Relaxed structures: MgZn4O5

Biaxial strain was applied to MgZn4O5 in the (100) plane. Positive strain is tensile. Indices refer to the conventional cell of the ordered crystal (I4/mmm). On the cubic axes of the simpler crystal in which Mg and Zn aren't told apart, (100) is of the type {110}. The atoms and the rest of the lattice relaxed, so that the only stress is the imposed one.

MgZn4O5 (I4/mmm), relaxed in r2SCAN (VASP):
{"group": "I4/mmm", "cell": {"a": 3.014, "c": 21.317}, "sites": [["Mg", "2b", 0, 0, 0.5], ["O", "2a", 0, 0, 0], ["O", "4e", 0, 0, 0.1997], ["O", "4e", 0, 0, 0.4014], ["Zn", "4e", 0, 0, 0.0996], ["Zn", "4e", 0, 0, 0.3006]]}

MgZn4O5 (I4/mmm), -0.75% biaxial strain in the (100) plane, relaxed in r2SCAN (VASP):
{"group": "Immm", "cell": {"a": 2.992, "b": 3.033, "c": 21.159}, "sites": [["Mg", "2c", 0, 0, 0.5], ["O", "2a", 0, 0, 0], ["O", "4i", 0, 0, 0.1998], ["O", "4i", 0, 0, 0.4013], ["Zn", "4i", 0, 0, 0.0997], ["Zn", "4i", 0, 0, 0.3006]]}

MgZn4O5 (I4/mmm), -0.75% biaxial strain in the (100) plane, relaxed in PBEsol (VASP):
{"group": "Immm", "cell": {"a": 2.993, "b": 3.035, "c": 21.138}, "sites": [["Mg", "2c", 0, 0, 0.5], ["O", "2a", 0, 0, 0], ["O", "4i", 0, 0, 0.1999], ["O", "4i", 0, 0, 0.4009], ["Zn", "4i", 0, 0, 0.1], ["Zn", "4i", 0, 0, 0.3005]]}

MgZn4O5 (I4/mmm), +0.75% biaxial strain in the (100) plane, relaxed in r2SCAN (VASP):
{"group": "Immm", "cell": {"a": 2.997, "b": 3.037, "c": 21.478}, "sites": [["Mg", "2c", 0, 0, 0.5], ["O", "2a", 0, 0, 0], ["O", "4i", 0, 0, 0.1997], ["O", "4i", 0, 0, 0.4014], ["Zn", "4i", 0, 0, 0.0996], ["Zn", "4i", 0, 0, 0.3007]]}

MgZn4O5 (I4/mmm), +0.75% biaxial strain in the (100) plane, relaxed in PBEsol (VASP):
{"group": "Immm", "cell": {"a": 2.997, "b": 3.038, "c": 21.457}, "sites": [["Mg", "2c", 0, 0, 0.5], ["O", "2a", 0, 0, 0], ["O", "4i", 0, 0, 0.1998], ["O", "4i", 0, 0, 0.401], ["Zn", "4i", 0, 0, 0.0999], ["Zn", "4i", 0, 0, 0.3005]]}

MgZn4O5 (I4/mmm), +1.5% biaxial strain in the (100) plane, relaxed in r2SCAN (VASP):
{"group": "Immm", "cell": {"a": 2.981, "b": 3.059, "c": 21.638}, "sites": [["Mg", "2c", 0, 0, 0.5], ["O", "2a", 0, 0, 0], ["O", "4i", 0, 0, 0.1996], ["O", "4i", 0, 0, 0.4016], ["Zn", "4i", 0, 0, 0.0994], ["Zn", "4i", 0, 0, 0.3008]]}

MgZn4O5 (I4/mmm), +1.5% biaxial strain in the (100) plane, relaxed in PBEsol (VASP):
{"group": "Immm", "cell": {"a": 2.98, "b": 3.061, "c": 21.617}, "sites": [["Mg", "2c", 0, 0, 0.5], ["O", "2a", 0, 0, 0], ["O", "4i", 0, 0, 0.1998], ["O", "4i", 0, 0, 0.401], ["Zn", "4i", 0, 0, 0.0999], ["Zn", "4i", 0, 0, 0.3005]]}

MgZn4O5 (I4/mmm), +1.5% biaxial strain in the (100) plane, other dimensions held, relaxed in r2SCAN (VASP):
{"group": "Immm", "cell": {"a": 3.014, "b": 3.059, "c": 21.638}, "sites": [["Mg", "2c", 0, 0, 0.5], ["O", "2a", 0, 0, 0], ["O", "4i", 0, 0, 0.1996], ["O", "4i", 0, 0, 0.4015], ["Zn", "4i", 0, 0, 0.0994], ["Zn", "4i", 0, 0, 0.3009]]}

MgZn4O5 (I4/mmm), +1.5% biaxial strain in the (100) plane, other dimensions held, relaxed in PBEsol (VASP):
{"group": "Immm", "cell": {"a": 3.015, "b": 3.061, "c": 21.617}, "sites": [["Mg", "2c", 0, 0, 0.5], ["O", "2a", 0, 0, 0], ["O", "4i", 0, 0, 0.1998], ["O", "4i", 0, 0, 0.4009], ["Zn", "4i", 0, 0, 0.1], ["Zn", "4i", 0, 0, 0.3005]]}
